Crystal record: CoPt2NiV4 (Pm)

This crystal was built from CoPt2NiSi4 (Pm; itself made from NiSi by substitution) by replacing Si by V.

How was it computed?
We optimised the atoms and lattice with plane-wave PBE in VASP, keeping the symmetry. For comparison we relaxed it with the machine-learned potential SevenNet-0.

Computing times, on virtual CPUs of a shared server
Method | k-points | One run
PBE (VASP) | 7×11×6 | 4 min on 12 CPUs
SevenNet-0 | n/a | under 1 s on 1 CPU
One run is the wall time to compute the 8-atom cell from scratch, at fixed geometry with those k-points, plus any analysis of its bands, orbitals and charges, which differs between methods.

The cell's proportions changed by 44% as it relaxed. The density of states is a broadened average over interpolated bands, and can be 20% or more from the value at the Fermi level itself. Bulk CoPt2NiV4 was computed with parallel spins. At its relaxed geometry under PBE, one antiparallel start ends about 20 meV per magnetic atom higher, and no other order was tried.

Where are the atoms?
The crystal is monoclinic (Pm). Its primitive cell in extended XYZ format, in Å:
8
Lattice="4.6517 0 0.0177 0 4.2575 0 0.0192 0 5.3793" pbc="T T T"
V 4.239 2.129 3.322
V 0.493 0 2
V 1.914 2.129 4.789
V 2.764 0 0.705
Co 1.932 2.129 1.941
Ni 4.262 2.129 0.75
Pt 2.708 0 3.314
Pt 0.371 0 4.767

What does the calculation predict?
Property | PBE | SevenNet-0
Formation energy (eV/atom) | −0.284 | −0.333
Spin moment per atom (μB) | 0.42 | n/a
Volume per atom (Å³) | 13.32 | 13.22
Density of states at E_F (states/eV per atom) | 0.97 | n/a

It has no band gap in PBE, and the states at the Fermi level are mainly V d. Local-orbital LDA in the program SIESTA disagrees on the spin moment per atom, giving 0.00 μB.

What is known of its stability?
At 0 K, SevenNet-0 finds almost no stiffness against one strain.